NiB2O4F (P32)

The starting structure is that of BiB2O4F (P32), with Bi replaced by Ni.

VASP relaxed the atoms and the lattice in PBE+U, with PBE PAW potentials (B, O, F, Ni_pv), a 520 eV cutoff, Gaussian smearing of 0.05 eV, U = 6.2 eV on Ni d and 4×4×4 k-points along the computed cell's own vectors. r2SCAN was run once at that geometry, with no U, from the same starting spins. The spins are collinear and spin–orbit coupling is left out, so no moment has an orbital part. An atom's moment is the part within a sphere round it, so the atoms' moments needn't add up to the cell's. In a test, such moments on V to Ni lay typically 0.2 to 0.4 μB from measured ordered moments. In a test, a search of spin orders like the one below ended with antiparallel spins for three in four known antiferromagnets, and with parallel ones for seven in eight ferromagnets.

Computing times, on virtual CPUs of a shared server
Method | k-points | Work | Runs | Total CPU time
PBE+U (VASP) | 4×4×4 | 1 cell of 24 atoms, relaxed | 23 | 18 h
r2SCAN (VASP) | 4×4×4 | 1 cell of 24 atoms, fixed geometry | 1 | 1.7 h
A total includes any relaxation, mostly from another method's geometry, and further runs for band edges, spin states, other properties or references, whose cells and meshes can differ.

The atoms moved far, or the cell changed much in shape, as it relaxed. So its bonds may not be those of the starting structure. In a metal, r2SCAN tends to overstate moments. The PBE+U formation energy is against the pure elements, each relaxed by the same method but with no U on Ni. It includes the fitted corrections of Wang et al. (2021) that the Materials Project uses: −0.687 eV for each O, −0.462 eV for each F and −2.541 eV for each Ni. In a test on known compounds, such values lay typically 0.05 eV per atom from measured enthalpies, and over 0.18 in one case of ten. It doesn't show whether the crystal is stable against other compounds.

The crystal is trigonal, P32 (No. 145), with a = 6.783 Å, c = 6.093 Å. These and the sites are of the conventional cell, and the computed one has 24 atoms.

Element | Site | Position | Spin moment in PBE+U (μB) | Spin moment in r2SCAN (μB)
B | 3a | 0.5524, 0.1860, 0.1871 | 0.00 | 0.00
B | 3a | 0.2513, 0.2830, 0.3043 | 0.01 | 0.00
O | 3a | 0.3148, 0.1185, 0.2178 | −0.01 | 0.05
O | 3a | 0.4115, 0.4262, 0.4835 | −0.01 | 0.04
O | 3a | 0.6630, 0.3697, 0.0234 | −0.02 | 0.00
O | 3a | 0.0318, 0.1715, 0.4188 | −0.18 | 0.14
F | 3a | 0.2591, 0.4243, 0.1278 | −0.01 | 0.01
Ni | 3a | 0.1106, 0.8465, 0.0467 | 1.73 | 1.61

Property | Method and value
Net spin moment of the 24-atom cell | PBE+U gives 4.50 μB, r2SCAN gives 5.77 μB
Formation energy | PBE+U gives −2.207 eV/atom
Volume | PBE+U gives 10.12 Å³ per atom

In PBE+U the state given has parallel spins, and no gap or one of under 0.1 eV. Its spins started with sizes of 1 μB on Ni. The crystal was first relaxed from a start with parallel spins, and one other pattern of signs was then tried at that geometry. The first state is the one given. The other had antiparallel spins that don't cancel, with a net moment of 1.58 μB for this cell, and lay 24 meV per atom of Ni above it. An order that wasn't tried may lie lower. The relaxation kept the symmetry of the atoms and their starting spins. Any distortions of under 0.02 Å were then averaged out. r2SCAN reached another spin state than PBE+U did.